Crystal record: Fe6Co5Ni (Pmmm)

The starting structure is that of CoFe (Pm-3m), with 1/6 of the Co replaced by Ni in one ordered arrangement.

Method
We optimised the atoms and lattice with plane-wave PBEsol in VASP, keeping the symmetry.

Computing times, on virtual CPUs of a shared server
Method | k-points | One run
PBEsol (VASP) | 11×5×4 | 3.7 min on 6 CPUs
One run is the wall time to compute the 12-atom cell from scratch, at fixed geometry with those k-points, plus any analysis of its bands, orbitals and charges, which differs between methods.

The density of states is a broadened average over interpolated bands, and can be 20% or more from the value at the Fermi level itself. The spins were started parallel, and another order may lie lower. The k-mesh alone can make changes of about 3% in the density of states, so its trend here is hardly resolved.

Properties
Property | PBEsol
Formation energy (eV/atom) | −0.003
Spin moment per atom (μB) | 2.14
Volume per atom (Å³) | 10.97
Density of states within 0.4 eV of E_F (states/eV per atom) | 0.90

It has no band gap in PBEsol, and the states at the Fermi level are mainly Fe d and Co d. Local-orbital LDA in the program CP2K has no result, as it didn't converge within the allowed steps. The machine-learned potential SevenNet-0 has no result, as it relaxes the parent to another structure.

Structure
The crystal is orthorhombic (Pmmm). Its primitive cell in fractional coordinates:
a, b, c = 2.794, 5.617, 8.385 Å; α, β, γ = 90°, 90°, 90°
Fe 0 0.7523 0.8324
Fe 0 0.7523 0.1676
Fe 0 0.7491 0.5
Fe 0 0.2477 0.8324
Fe 0 0.2477 0.1676
Fe 0 0.2509 0.5
Co 0.5 0 0
Co 0.5 0 0.3341
Co 0.5 0 0.6659
Co 0.5 0.5 0.3318
Co 0.5 0.5 0.6682
Ni 0.5 0.5 0